Relaxed structures: Be3ZnO4

The outermost plane of O on both faces of a (010) film of Be3ZnO4 was replaced by S or Se. The film has 24 atoms in its cell. They relaxed, at the in-plane lattice that an earlier step gave it.

A (010) film of Be3ZnO4, about 10 Å thick (on the ordered crystal's own axes), relaxed in PBE (VASP):
24
Lattice="7.273 0 0 0 2.7995 0 0 0 22.482" pbc="T T F"
O 2.917 1.4 6.709
Be 0.628 0 7.121
Zn 4.766 1.4 7.237
O 6.388 0 7.37
Be 2.448 1.4 8.185
O 1.396 0 8.418
Be 7.12 0 9.107
O 3.71 1.4 9.219
O 6.892 1.4 9.906
Be 3.741 0 10.084
O 2.521 0 11.241
O 4.975 0 11.241
Zn 1.215 1.4 11.241
Be 5.822 1.4 11.241
Be 3.741 0 12.398
O 6.892 1.4 12.576
O 3.71 1.4 13.263
Be 7.12 0 13.375
O 1.396 0 14.064
Be 2.448 1.4 14.297
O 6.388 0 15.112
Zn 4.766 1.4 15.245
Be 0.628 0 15.361
O 2.917 1.4 15.773

A (010) film of Be3ZnO4, about 10 Å thick (on the ordered crystal's own axes), with S for the outermost O, relaxed in PBE (VASP):
24
Lattice="7.273 0 0 0 2.7995 0 0 0 22.07" pbc="T T F"
S 2.043 1.4 5.91
Be 0.817 0 6.838
O 6.517 0 7.358
Zn 5.105 1.4 7.357
Be 2.308 1.4 8.104
O 1.49 0 8.402
Be 7.195 0 8.913
O 3.751 1.4 8.916
O 6.921 1.4 9.734
Be 3.772 0 9.869
O 2.592 0 11.035
O 4.991 0 11.035
Zn 1.246 1.4 11.035
Be 5.881 1.4 11.035
Be 3.772 0 12.201
O 6.921 1.4 12.336
Be 7.195 0 13.157
O 3.751 1.4 13.154
O 1.49 0 13.668
Be 2.308 1.4 13.966
O 6.517 0 14.712
Zn 5.105 1.4 14.713
Be 0.817 0 15.232
S 2.043 1.4 16.16

A (010) film of Be3ZnO4, about 10 Å thick (on the ordered crystal's own axes), with Se for the outermost O, relaxed in PBE (VASP):
24
Lattice="7.273 0 0 0 2.7995 0 0 0 22.07" pbc="T T F"
Se 1.743 1.4 5.269
Be 0.656 0 6.765
Zn 5.027 1.4 6.996
O 6.494 0 7.385
O 1.575 0 8.146
Be 2.397 1.4 8.188
Be 7.196 0 8.863
O 3.755 1.4 8.975
O 7.053 1.4 9.716
Be 3.853 0 9.869
O 2.65 0 11.035
O 5.093 0 11.035
Zn 1.329 1.4 11.035
Be 5.98 1.4 11.035
Be 3.853 0 12.201
O 7.053 1.4 12.354
O 3.755 1.4 13.095
Be 7.196 0 13.207
O 1.575 0 13.924
Be 2.397 1.4 13.882
O 6.494 0 14.685
Zn 5.027 1.4 15.074
Be 0.656 0 15.305
Se 1.743 1.4 16.801
